Cubic Fe3N4 from first principles

This crystal was built from Mn3O4 (Fd-3m; itself made from Co3O4 by substitution) by replacing Mn by Fe, then replacing O by N.

How was it computed?
Structure relaxed by PBEsol in the program GPAW. Also run on that structure: r2SCAN (VASP).

Computing times, on virtual CPUs of a shared server
Method | k-points | One run
PBEsol (GPAW) | 7×7×7 | 3.1 min on 8 CPUs
r2SCAN (VASP) | 7×7×7 | not given
One run is the wall time to compute the 14-atom cell from scratch, at fixed geometry with those k-points, plus any analysis of its bands, orbitals and charges, which differs between methods.

The density of states is a broadened average over interpolated bands, and can be 20% or more from the value at the Fermi level itself. Bulk Fe3N4 was computed with one antiparallel order, which can lower its symmetry. At its relaxed geometry under PBEsol, the parallel order ends within 15 meV per magnetic atom, so the true order is left open.

Where are the atoms?
The crystal is cubic (Fd-3m). Its primitive cell in POSCAR format:
Fe3N4
1.0
-2.7884 -2.7884 3.9434
-2.7884 2.7884 3.9434
-5.5768 0 0
N Fe
8 6
Direct
0.3707 0.3707 0.3707
0.3622 0.8793 0.8793
0.8793 0.8793 0.3622
0.8793 0.3622 0.8793
0.3707 0.3707 0.8878
0.3707 0.8878 0.3707
0.8793 0.8793 0.8793
0.8878 0.3707 0.3707
0.125 0.125 0.625
0.125 0.625 0.125
0.625 0.125 0.125
0.125 0.125 0.125
0.75 0.75 0.75
0.5 0.5 0.5

What is known of its stability?
In PBEsol it is unstable against its elements.

What does the calculation predict?
Method | Formation energy (eV/atom) | Spin moment per atom (μB) | Volume per atom (Å³) | Density of states within 0.4 eV of E_F (states/eV per atom)
PBEsol | 0.092 | 0.41 | 8.76 | 0.70
r2SCAN | n/a | 0.17 | n/a | 0.52

It has no band gap in PBEsol, and the states at the Fermi level are mainly Fe d. In VASP, PBEsol gives a formation energy of 0.021 eV/atom.